Relaxed structures: BiSbSeTe2

The amount of I in strained BiSbSeTe2 was varied, by putting it in place of one Te atom (next to 3 Bi) in cells of 35, 20 and 10 atoms. In each cell the atoms and the lattice normal to the strained plane relaxed.

BiSbSeTe2 (R3m), under +1.5% of biaxial strain in the (0001) plane, relaxed in PBE+D3(BJ) (VASP):
{"group": "R3m", "cell": {"a": 4.306, "c": 29.028}, "sites": [["Bi", "3a", 0, 0, 0.8941], ["Sb", "3a", 0, 0, 0.1054], ["Se", "3a", 0, 0, 0.4981], ["Te", "3a", 0, 0, 0.2887], ["Te", "3a", 0, 0, 0.7137]]}

BiSbSeTe2 (R3m), under +1.5% of biaxial strain in the (0001) plane, relaxed in LDA (GPAW):
{"group": "R3m", "cell": {"a": 4.306, "c": 28.289}, "sites": [["Bi", "3a", 0, 0, 0.8942], ["Sb", "3a", 0, 0, 0.1052], ["Se", "3a", 0, 0, 0.4982], ["Te", "3a", 0, 0, 0.2891], ["Te", "3a", 0, 0, 0.7133]]}

I substituting for Te (next to 3 Bi) in BiSbSeTe2 (R3m), under +1.5% of biaxial strain in the (0001) plane, 7.14% I, relaxed in PBE+D3(BJ) (VASP):
{"group": "R3", "cell": {"a": 11.392, "c": 29.058}, "sites": [["Bi", "3a", 0, 0, 0.1045], ["Bi", "9b", 0.0501, 0.2512, 0.7767], ["Bi", "9b", 0.141, 0.7107, 0.1052], ["I", "3a", 0, 0, 0.7125], ["Sb", "3a", 0, 0, 0.894], ["Sb", "9b", 0.0489, 0.237, 0.5607], ["Sb", "9b", 0.1434, 0.7179, 0.8957], ["Se", "3a", 0, 0, 0.5016], ["Se", "9b", 0.0472, 0.2386, 0.1672], ["Se", "9b", 0.1432, 0.7138, 0.5016], ["Te", "3a", 0, 0, 0.2857], ["Te", "9b", 0.0453, 0.2379, 0.378], ["Te", "9b", 0.0464, 0.2372, 0.9525], ["Te", "9b", 0.1425, 0.7155, 0.285], ["Te", "9b", 0.1429, 0.7158, 0.7112]]}

I substituting for Te (next to 3 Bi) in BiSbSeTe2 (R3m), under +1.5% of biaxial strain in the (0001) plane, 12.5% I, relaxed in PBE+D3(BJ) (VASP):
{"group": "R3m", "cell": {"a": 8.612, "c": 29.231}, "sites": [["Bi", "3a", 0, 0, 0.1056], ["Bi", "9b", 0.011, 0.5055, 0.1091], ["I", "3a", 0, 0, 0.7107], ["Sb", "3a", 0, 0, 0.8921], ["Sb", "9b", 0.0047, 0.5024, 0.8954], ["Se", "3a", 0, 0, 0.4992], ["Se", "9b", 0.1677, 0.3354, 0.8345], ["Te", "3a", 0, 0, 0.2863], ["Te", "9b", 0.1681, 0.3361, 0.0456], ["Te", "9b", 0.1688, 0.3376, 0.6174]]}

I substituting for Te (next to 3 Bi) in BiSbSeTe2 (R3m), under +1.5% of biaxial strain in the (0001) plane, 12.5% I, relaxed in LDA (GPAW):
{"group": "R3m", "cell": {"a": 8.612, "c": 28.423}, "sites": [["Bi", "3a", 0, 0, 0.1055], ["Bi", "9b", 0.012, 0.506, 0.109], ["I", "3a", 0, 0, 0.7108], ["Sb", "3a", 0, 0, 0.8922], ["Sb", "9b", 0.0054, 0.5027, 0.8957], ["Se", "3a", 0, 0, 0.4994], ["Se", "9b", 0.1674, 0.3348, 0.8343], ["Te", "3a", 0, 0, 0.2871], ["Te", "9b", 0.1677, 0.3354, 0.045], ["Te", "9b", 0.1686, 0.3371, 0.6178]]}

I substituting for Te (next to 3 Bi) in BiSbSeTe2 (R3m), under +1.5% of biaxial strain in the (0001) plane, 25% I, relaxed in PBE+D3(BJ) (VASP):
10
Lattice="-2.1529 -3.7289 0 -2.1529 3.7289 0 -2.1529 -1.243 -19.6019" pbc="T T T"
Te -4.306 -2.486 -18.379
Bi -2.153 -1.243 -16.575
Se -4.306 0 -14.816
Sb -4.306 -2.486 -13.071
Te -2.153 -1.243 -11.404
I -4.306 0 -8.395
Bi -2.153 1.243 -6.334
Se -2.153 -1.243 -4.834
Sb -4.306 0 -2.9
Te -2.153 1.243 -1.301
